Relaxed structures: WMo2Co2

Films of WMo2Co2 with (110) faces were cut to different thicknesses. Each has the bulk's composition, and bare surfaces. The in-plane lattice was held at the bulk's, and all atoms relaxed.

WMo2Co2 (I4mm), spin-polarized, relaxed in PBEsol:
{"group": "I4mm", "cell": {"a": 3.095, "c": 13.945}, "sites": [["Co", "2a", 0, 0, 0.1953], ["Co", "2a", 0, 0, 0.6045], ["Mo", "2a", 0, 0, 0.3993], ["Mo", "2a", 0, 0, 0.7867], ["W", "2a", 0, 0, 0.0142]]}

The (110) surface of WMo2Co2 (I4mm), 4.4 Å film, spin-polarized, relaxed in PBEsol:
10
Lattice="4.3775 0 0 -2.1888 6.9727 0 0 0 15.1887" pbc="T T F"
Mo 0 4.001 6.541
W 2.189 0.204 6.586
Co 0 1.366 6.576
Co 2.189 2.818 6.629
Mo 2.189 5.557 6.581
W 0 0.204 8.603
Co 2.189 1.366 8.613
Co 0 2.818 8.559
Mo 2.189 4.001 8.648
Mo 0 5.557 8.608

The (110) surface of WMo2Co2 (I4mm), 8.8 Å film, spin-polarized, relaxed in PBEsol:
20
Lattice="4.3775 0 0 -2.1888 6.9727 0 0 0 19.5662" pbc="T T F"
Co 0 1.375 6.528
Mo 0 4.041 6.483
Mo 2.189 5.543 6.52
W 2.189 0.205 6.606
Co 2.189 2.72 6.7
Co 0 2.794 8.53
W 0 0.216 8.621
Mo 2.189 3.981 8.699
Mo 0 5.57 8.656
Co 2.189 1.446 8.848
Co 0 1.446 10.718
W 2.189 0.216 10.945
Mo 0 3.981 10.867
Mo 2.189 5.57 10.91
Co 2.189 2.794 11.036
Co 0 2.72 12.866
W 0 0.205 12.96
Co 2.189 1.375 13.038
Mo 0 5.543 13.046
Mo 2.189 4.041 13.083
